Relaxed structures: NaTiS2

In NaTiS2, every Na atom was replaced by Li or K. Each began in the structure of NaTiS2, and the atoms and the lattice relaxed within its symmetry.

NaTiS2 (R-3m), spin-polarized, relaxed in PBE (VASP):
{"group": "R-3m", "cell": {"a": 3.564, "c": 20.101}, "sites": [["Na", "3b", 0, 0, 0.5], ["S", "6c", 0, 0, 0.2629], ["Ti", "3a", 0, 0, 0]]}

NaTiS2 (R-3m), spin-polarized, relaxed in optB88-vdW (SIESTA):
{"group": "R-3m", "cell": {"a": 3.561, "c": 20.018}, "sites": [["Na", "3b", 0, 0, 0.5], ["S", "6c", 0, 0, 0.2622], ["Ti", "3a", 0, 0, 0]]}

LiTiS2 (R-3m), spin-polarized, relaxed in PBE (VASP):
{"group": "R-3m", "cell": {"a": 3.462, "c": 18.467}, "sites": [["Li", "3b", 0, 0, 0.5], ["S", "6c", 0, 0, 0.2542], ["Ti", "3a", 0, 0, 0]]}

LiTiS2 (R-3m), spin-polarized, relaxed in optB88-vdW (SIESTA):
{"group": "R-3m", "cell": {"a": 3.477, "c": 18.431}, "sites": [["Li", "3b", 0, 0, 0.5], ["S", "6c", 0, 0, 0.2539], ["Ti", "3a", 0, 0, 0]]}

KTiS2 (R-3m), spin-polarized, relaxed in PBE (VASP):
{"group": "R-3m", "cell": {"a": 3.66, "c": 21.892}, "sites": [["K", "3b", 0, 0, 0.5], ["S", "6c", 0, 0, 0.2706], ["Ti", "3a", 0, 0, 0]]}
